Relaxed structures: GaAl2N3

In GaAl2N3, every Al atom was replaced by Sc, Y or In. Each began in the structure of GaAl2N3, and the atoms and the lattice relaxed within its symmetry.

GaSc2N3 (P3m1), relaxed in PBE (VASP):
{"group": "P3m1", "cell": {"a": 3.459, "c": 15.762}, "sites": [["Ga", "1a", 0, 0, 0.1658], ["Ga", "1a", 0, 0, 0.8367], ["N", "1a", 0, 0, 0.2906], ["N", "1a", 0, 0, 0.6291], ["N", "1a", 0, 0, 0.9615], ["N", "1c", "2/3", "1/3", 0.133], ["N", "1c", "2/3", "1/3", 0.4579], ["N", "1c", "2/3", "1/3", 0.8042], ["Sc", "1a", 0, 0, 0.4945], ["Sc", "1c", "2/3", "1/3", 0.3232], ["Sc", "1c", "2/3", "1/3", 0.6673], ["Sc", "1c", "2/3", "1/3", 0.9961]]}

GaY2N3 (P3m1), relaxed in PBE (VASP):
{"group": "P3m1", "cell": {"a": 3.687, "c": 16.508}, "sites": [["Ga", "1a", 0, 0, 0.1635], ["Ga", "1a", 0, 0, 0.8428], ["N", "1a", 0, 0, 0.2802], ["N", "1a", 0, 0, 0.6328], ["N", "1a", 0, 0, 0.9596], ["N", "1c", "2/3", "1/3", 0.1358], ["N", "1c", "2/3", "1/3", 0.4528], ["N", "1c", "2/3", "1/3", 0.8159], ["Y", "1a", 0, 0, 0.4936], ["Y", "1c", "2/3", "1/3", 0.3131], ["Y", "1c", "2/3", "1/3", 0.6753], ["Y", "1c", "2/3", "1/3", 0.9946]]}
